Relaxed structures: CsRbLi2Te2

In CsRbLi2Te2, every Cs atom was replaced by Ag or Tl. Each began in the structure of CsRbLi2Te2, and the atoms and the lattice relaxed within its symmetry.

CsRbLi2Te2 (P4mm), relaxed in LDA (GPAW):
{"group": "P4mm", "cell": {"a": 4.858, "c": 7.915}, "sites": [["Cs", "1a", 0, 0, 0.0022], ["Li", "2c", 0, 0.5, 0.6566], ["Rb", "1b", 0.5, 0.5, 0.327], ["Te", "1a", 0, 0, 0.4737], ["Te", "1b", 0.5, 0.5, 0.8372]]}

CsRbLi2Te2 (P4mm), relaxed in ωB97X (VASP):
{"group": "P4mm", "cell": {"a": 5.085, "c": 8.016}, "sites": [["Cs", "1a", 0, 0, 0.9998], ["Li", "2c", 0, 0.5, 0.6569], ["Rb", "1b", 0.5, 0.5, 0.3282], ["Te", "1a", 0, 0, 0.4732], ["Te", "1b", 0.5, 0.5, 0.8382]]}

CsRbLi2Te2 (P4mm), relaxed in vdW-DF (SIESTA):
{"group": "P4mm", "cell": {"a": 5.11, "c": 8.357}, "sites": [["Cs", "1a", 0, 0, 0.0006], ["Li", "2c", 0, 0.5, 0.6567], ["Rb", "1b", 0.5, 0.5, 0.3299], ["Te", "1a", 0, 0, 0.4728], ["Te", "1b", 0.5, 0.5, 0.8367]]}

AgRbLi2Te2 (P4mm), unstable to distortion according to a learned potential, relaxed in r2SCAN (GPAW):
{"group": "P4mm", "cell": {"a": 4.501, "c": 8.769}, "sites": [["Ag", "1a", 0, 0, 0.8782], ["Li", "2c", 0, 0.5, 0.6829], ["Rb", "1b", 0.5, 0.5, 0.3048], ["Te", "1a", 0, 0, 0.5103], ["Te", "1b", 0.5, 0.5, 0.8941]]}

AgRbLi2Te2 (P4mm), unstable to distortion according to a learned potential, relaxed in ωB97X (VASP):
{"group": "P4mm", "cell": {"a": 4.551, "c": 8.69}, "sites": [["Ag", "1a", 0, 0, 0.8827], ["Li", "2c", 0, 0.5, 0.6816], ["Rb", "1b", 0.5, 0.5, 0.3053], ["Te", "1a", 0, 0, 0.509], ["Te", "1b", 0.5, 0.5, 0.8931]]}

AgRbLi2Te2 (P4mm), unstable to distortion according to a learned potential, relaxed in vdW-DF (SIESTA):
{"group": "P4mm", "cell": {"a": 4.637, "c": 8.791}, "sites": [["Ag", "1a", 0, 0, 0.8819], ["Li", "2c", 0, 0.5, 0.6829], ["Rb", "1b", 0.5, 0.5, 0.3046], ["Te", "1a", 0, 0, 0.5069], ["Te", "1b", 0.5, 0.5, 0.894]]}

TlRbLi2Te2 (P4mm), relaxed in LDA (GPAW):
{"group": "P4mm", "cell": {"a": 4.691, "c": 7.673}, "sites": [["Li", "2c", 0, 0.5, 0.6656], ["Rb", "1b", 0.5, 0.5, 0.3113], ["Te", "1a", 0, 0, 0.4785], ["Te", "1b", 0.5, 0.5, 0.8629], ["Tl", "1a", 0, 0, 0.9695]]}

TlRbLi2Te2 (P4mm), relaxed in r2SCAN (GPAW):
{"group": "P4mm", "cell": {"a": 4.818, "c": 8.06}, "sites": [["Li", "2c", 0, 0.5, 0.6646], ["Rb", "1b", 0.5, 0.5, 0.3085], ["Te", "1a", 0, 0, 0.4849], ["Te", "1b", 0.5, 0.5, 0.8605], ["Tl", "1a", 0, 0, 0.9701]]}

TlRbLi2Te2 (P4mm), relaxed in vdW-DF (SIESTA):
{"group": "P4mm", "cell": {"a": 4.947, "c": 8.164}, "sites": [["Li", "2c", 0, 0.5, 0.6626], ["Rb", "1b", 0.5, 0.5, 0.3095], ["Te", "1a", 0, 0, 0.4773], ["Te", "1b", 0.5, 0.5, 0.857], ["Tl", "1a", 0, 0, 0.9844]]}

TlRbLi2Te2 (P4mm), held on the lattice of CsRbLi2Te2, relaxed in PBEsol (VASP):
{"group": "P4mm", "cell": {"a": 4.94, "c": 8.068}, "sites": [["Li", "2c", 0, 0.5, 0.6713], ["Rb", "1b", 0.5, 0.5, 0.3158], ["Te", "1a", 0, 0, 0.5027], ["Te", "1b", 0.5, 0.5, 0.8599], ["Tl", "1a", 0, 0, 0.9323]]}

TlRbLi2Te2 (P4mm), held on the lattice of CsRbLi2Te2, relaxed in r2SCAN (GPAW):
{"group": "P4mm", "cell": {"a": 5.019, "c": 8.203}, "sites": [["Li", "2c", 0, 0.5, 0.6702], ["Rb", "1b", 0.5, 0.5, 0.3149], ["Te", "1a", 0, 0, 0.5046], ["Te", "1b", 0.5, 0.5, 0.8578], ["Tl", "1a", 0, 0, 0.9355]]}

TlRbLi2Te2 (P4mm), held on the lattice of CsRbLi2Te2, relaxed in ωB97X (VASP):
{"group": "P4mm", "cell": {"a": 5.035, "c": 8.234}, "sites": [["Li", "2c", 0, 0.5, 0.6638], ["Rb", "1b", 0.5, 0.5, 0.3157], ["Te", "1a", 0, 0, 0.4905], ["Te", "1b", 0.5, 0.5, 0.8584], ["Tl", "1a", 0, 0, 0.9612]]}

TlRbLi2Te2 (P4mm), held on the lattice of CsRbLi2Te2, relaxed in vdW-DF (SIESTA):
{"group": "P4mm", "cell": {"a": 5.11, "c": 8.357}, "sites": [["Li", "2c", 0, 0.5, 0.6661], ["Rb", "1b", 0.5, 0.5, 0.3138], ["Te", "1a", 0, 0, 0.4926], ["Te", "1b", 0.5, 0.5, 0.8567], ["Tl", "1a", 0, 0, 0.9579]]}
